Magnetic moments of K4CoBi2 (C2221)

The starting structure is that of K4ZnBi2 (C2221), with Zn replaced by Co.

VASP relaxed the atoms and the lattice in PBE, with PBE PAW potentials (K_sv, Co, Bi), a 520 eV cutoff, Gaussian smearing of 0.1 eV and 4×3×2 k-points along the computed cell's own vectors. The spins are collinear and spin–orbit coupling is left out, so no moment has an orbital part. An atom's moment is the part within a sphere round it, so the atoms' moments needn't add up to the cell's. In a test, such moments on V to Ni lay typically 0.2 to 0.4 μB from measured ordered moments. In a test, a search of spin orders like the one below ended with antiparallel spins for three in four known antiferromagnets, and with parallel ones for seven in eight ferromagnets.

Computing times, on virtual CPUs of a shared server
Method | k-points | Work | Runs | Total CPU time
PBE (VASP) | 4×3×2 | 1 cell of 28 atoms, relaxed | 11 | 14 h
A total includes any relaxation, mostly from another method's geometry, and further runs for band edges, spin states, other properties or references, whose cells and meshes can differ.

The PBE formation energy is against the pure elements, each relaxed by the same method, and has no fitted corrections. In a test on known compounds, such values lay typically 0.05 eV per atom from measured enthalpies, and over 0.18 in one case of ten. It doesn't show whether the crystal is stable against other compounds.

The crystal is orthorhombic (C2221). Its 28-atom cell in extended XYZ format, in Å:
28
Lattice="-6.1783 0 0 0 10.6111 0 0 0 -17.3352" pbc="T T T"
K -3.141 3.526 -6.646
K -3.141 7.085 -10.689
K -3.037 7.085 -15.314
K -3.037 3.526 -2.021
K -3.147 0 -8.668
K -3.031 0 0
K -3.089 10.564 -4.334
K -3.089 0.048 -13.001
K -0.052 8.832 -6.646
K -0.052 1.779 -10.689
K -6.126 1.779 -15.314
K -6.126 8.832 -2.021
K -0.058 5.306 -8.668
K -6.12 5.306 0
K 0 5.258 -4.334
K 0 5.353 -13.001
Co -3.089 7.009 -4.334
Co -3.089 3.602 -13.001
Co 0 1.704 -4.334
Co 0 8.907 -13.001
Bi -3.146 7.076 -6.858
Bi -3.146 3.535 -10.477
Bi -3.033 3.535 -15.526
Bi -3.033 7.076 -1.809
Bi -0.057 1.77 -6.858
Bi -0.057 8.841 -10.477
Bi -6.122 8.841 -15.526
Bi -6.122 1.77 -1.809

Spin moments in μB, in the same order of atoms:
PBE: 0.00 0.00 0.00 0.00 0.00 0.00 0.00 0.00 0.00 0.00 0.00 0.00 0.00 0.00 0.00 0.00 1.92 1.92 −1.92 −1.92 0.08 0.08 0.08 0.08 −0.08 −0.08 −0.08 −0.08

Net spin moment of the 28-atom cell: PBE gives 0.00 μB
Formation energy: PBE gives −0.071 eV/atom
Volume: PBE gives 40.59 Å³ per atom

In PBE the state given has antiparallel spins that cancel, and no gap or one of under 0.1 eV. Its spins started with sizes of 2.5 μB on Co. The cell was doubled to hold this order. The crystal was first relaxed from a start with parallel spins, and two other patterns of signs were then tried at that geometry. The lower lay 2 meV per atom of Co below the first state, so it was relaxed in its turn and is the one given. The first had parallel spins, with a net moment of 8.84 μB for this cell. So small a difference leaves the true order open. The relaxation kept the symmetry of the atoms and their starting spins. Any distortions of under 0.02 Å were then averaged out.